W2Sn3S2Se8 (P3m1)

W2Sn3S2Se8 was built from Ta2Sn3S2Se8 (P3m1; itself made from SnSe2 by substitution) by replacing Ta by W.

We optimised the atoms and lattice with plane-wave r2SCAN+rVV10 in VASP, keeping the symmetry. We then ran the hybrid HSE06 (VASP) and LDA (GPAW) on the result. For comparison we relaxed it with rev-vdW-DF2 (VASP).

Computing times, on virtual CPUs of a shared Intel Xeon server
Method | k-points | One run
r2SCAN+rVV10 (VASP) | 9×9×1 | not given
rev-vdW-DF2 (VASP) | 9×9×1 | not given
LDA (GPAW) | 9×9×1 | 4.7 min on 2 CPUs
r2SCAN (VASP) | 9×9×1 | not given
TASK (VASP) | 9×9×1 | not given
HSE06 (VASP) | 8×8×1 | not given
One run is the wall time to compute the 15-atom cell from scratch, at fixed geometry with those k-points, plus any analysis of its bands, orbitals and charges, which differs between methods. HSE06 (VASP) takes its exact exchange from every second k-point along each axis.

A machine-learned potential finds that this structure, once disturbed, distorts and gains at least 63 meV per atom. The formation energy's elemental references include the S8 molecule. HSE06 tends to make a metal's bands too wide and its moments too large, so a GGA is often nearer to measurement. The density of states is a broadened average over interpolated bands, and can be 20% or more from the value at the Fermi level itself.

The crystal is trigonal (P3m1). Its primitive cell in POSCAR format:
W2Sn3S2Se8
1.0
3.6355 0 0
-1.8177 3.1484 0
0 0 30.7746
S Se Sn W
2 8 3 2
Direct
0.3333 0.6667 0.0522
0.6667 0.3333 0.5486
0.6667 0.3333 0.1439
0.6667 0.3333 0.3408
0.3333 0.6667 0.2424
0.3333 0.6667 0.4474
0.6667 0.3333 0.7538
0.3333 0.6667 0.6499
0.6667 0.3333 0.9596
0.3333 0.6667 0.8604
0 0 0.3943
0 0 0.5968
0 0 0.8071
0 0 0.0097
0 0 0.1931

Formation energy (eV/atom): r2SCAN+rVV10 gives −0.342, rev-vdW-DF2 gives −0.273
Volume per atom (Å³): r2SCAN+rVV10 gives 23.48, rev-vdW-DF2 gives 23.33
Density of states within 0.4 eV of E_F (states/eV per atom): r2SCAN+rVV10 gives 0.25, HSE06 gives 0.15, rev-vdW-DF2 gives 0.31, LDA gives 0.30

It has no band gap in r2SCAN+rVV10, and the states at the Fermi level are mainly W d. It has none in HSE06 either.